Relaxed structures: Cs2NiBrCl5

Biaxial strain was applied to Cs2NiBrCl5 in the (001) plane. Positive strain is tensile. The atoms and the rest of the lattice relaxed, so that the only stress is the imposed one.

Cs2NiBrCl5 (I4mm), relaxed in PBEsol (VASP):
{"group": "I4mm", "cell": {"a": 7.265, "c": 9.871}, "sites": [["Br", "2a", 0, 0, 0.5102], ["Cl", "2a", 0, 0, 0.9773], ["Cl", "8c", 0.2159, 0.2159, 0.7501], ["Cs", "4b", 0, 0.5, 0.0001], ["Ni", "2a", 0, 0, 0.7511]]}

Cs2NiBrCl5 (I4mm), -1.2% biaxial strain in the (001) plane, relaxed in HSE06 (VASP):
{"group": "I4mm", "cell": {"a": 7.376, "c": 10.389}, "sites": [["Br", "2a", 0, 0, 0.5225], ["Cl", "2a", 0, 0, 0.9662], ["Cl", "8c", 0.2127, 0.2127, 0.7501], ["Cs", "4b", 0, 0.5, 0.4994], ["Ni", "2a", 0, 0, 0.7512]]}

Cs2NiBrCl5 (I4mm), -1.2% biaxial strain in the (001) plane, relaxed in PBEsol (VASP):
{"group": "I4mm", "cell": {"a": 7.177, "c": 9.992}, "sites": [["Br", "2a", 0, 0, 0.5133], ["Cl", "2a", 0, 0, 0.9746], ["Cl", "8c", 0.2184, 0.2184, 0.75], ["Cs", "4b", 0, 0.5, 0.4999], ["Ni", "2a", 0, 0, 0.7511]]}

Cs2NiBrCl5 (I4mm), -1.2% biaxial strain in the (001) plane, relaxed in r2SCAN (VASP):
{"group": "I4mm", "cell": {"a": 7.276, "c": 10.153}, "sites": [["Br", "2a", 0, 0, 0.5148], ["Cl", "2a", 0, 0, 0.973], ["Cl", "8c", 0.2173, 0.2173, 0.7501], ["Cs", "4b", 0, 0.5, 0.4998], ["Ni", "2a", 0, 0, 0.7512]]}

Cs2NiBrCl5 (I4mm), +1.2% biaxial strain in the (001) plane, relaxed in HSE06 (VASP):
{"group": "I4mm", "cell": {"a": 7.555, "c": 10.163}, "sites": [["Br", "2a", 0, 0, 0.5172], ["Cl", "2a", 0, 0, 0.9709], ["Cl", "8c", 0.2077, 0.2077, 0.75], ["Cs", "4b", 0, 0.5, 0.4998], ["Ni", "2a", 0, 0, 0.7512]]}

Cs2NiBrCl5 (I4mm), +1.2% biaxial strain in the (001) plane, relaxed in PBEsol (VASP):
{"group": "I4mm", "cell": {"a": 7.352, "c": 9.746}, "sites": [["Br", "2a", 0, 0, 0.507], ["Cl", "2a", 0, 0, 0.9801], ["Cl", "8c", 0.2133, 0.2133, 0.7501], ["Cs", "4b", 0, 0.5, 0.0002], ["Ni", "2a", 0, 0, 0.7511]]}

Cs2NiBrCl5 (I4mm), +1.2% biaxial strain in the (001) plane, relaxed in r2SCAN (VASP):
{"group": "I4mm", "cell": {"a": 7.453, "c": 9.898}, "sites": [["Br", "2a", 0, 0, 0.5084], ["Cl", "2a", 0, 0, 0.9786], ["Cl", "8c", 0.2122, 0.2122, 0.7502], ["Cs", "4b", 0, 0.5, 0.0001], ["Ni", "2a", 0, 0, 0.7511]]}

Cs2NiBrCl5 (I4mm), +2.4% biaxial strain in the (001) plane, relaxed in HSE06 (VASP):
{"group": "I4mm", "cell": {"a": 7.644, "c": 10.045}, "sites": [["Br", "2a", 0, 0, 0.5144], ["Cl", "2a", 0, 0, 0.9735], ["Cl", "8c", 0.2054, 0.2054, 0.75], ["Cs", "4b", 0, 0.5, 0.4999], ["Ni", "2a", 0, 0, 0.7512]]}

Cs2NiBrCl5 (I4mm), +2.4% biaxial strain in the (001) plane, relaxed in PBEsol (VASP):
{"group": "I4mm", "cell": {"a": 7.439, "c": 9.619}, "sites": [["Br", "2a", 0, 0, 0.5037], ["Cl", "2a", 0, 0, 0.9831], ["Cl", "8c", 0.2109, 0.2109, 0.7502], ["Cs", "4b", 0, 0.5, 0.0002], ["Ni", "2a", 0, 0, 0.7511]]}

Cs2NiBrCl5 (I4mm), +2.4% biaxial strain in the (001) plane, relaxed in r2SCAN (VASP):
{"group": "I4mm", "cell": {"a": 7.542, "c": 9.764}, "sites": [["Br", "2a", 0, 0, 0.5049], ["Cl", "2a", 0, 0, 0.9817], ["Cl", "8c", 0.2098, 0.2098, 0.7502], ["Cs", "4b", 0, 0.5, 0.0002], ["Ni", "2a", 0, 0, 0.7511]]}

Cs2NiBrCl5 (I4mm), +2.4% biaxial strain in the (001) plane, other dimensions held, relaxed in HSE06 (VASP):
{"group": "I4mm", "cell": {"a": 7.644, "c": 10.272}, "sites": [["Br", "2a", 0, 0, 0.5195], ["Cl", "2a", 0, 0, 0.9687], ["Cl", "8c", 0.2054, 0.2054, 0.7501], ["Cs", "4b", 0, 0.5, 0.4997], ["Ni", "2a", 0, 0, 0.7512]]}

Cs2NiBrCl5 (I4mm), +2.4% biaxial strain in the (001) plane, other dimensions held, relaxed in PBEsol (VASP):
{"group": "I4mm", "cell": {"a": 7.439, "c": 9.871}, "sites": [["Br", "2a", 0, 0, 0.5101], ["Cl", "2a", 0, 0, 0.9772], ["Cl", "8c", 0.2109, 0.2109, 0.7501], ["Cs", "4b", 0, 0.5, 0], ["Ni", "2a", 0, 0, 0.7511]]}

Cs2NiBrCl5 (I4mm), +2.4% biaxial strain in the (001) plane, other dimensions held, relaxed in r2SCAN (VASP):
{"group": "I4mm", "cell": {"a": 7.542, "c": 10.029}, "sites": [["Br", "2a", 0, 0, 0.5114], ["Cl", "2a", 0, 0, 0.9757], ["Cl", "8c", 0.2098, 0.2098, 0.7502], ["Cs", "4b", 0, 0.5, 0.5], ["Ni", "2a", 0, 0, 0.7511]]}
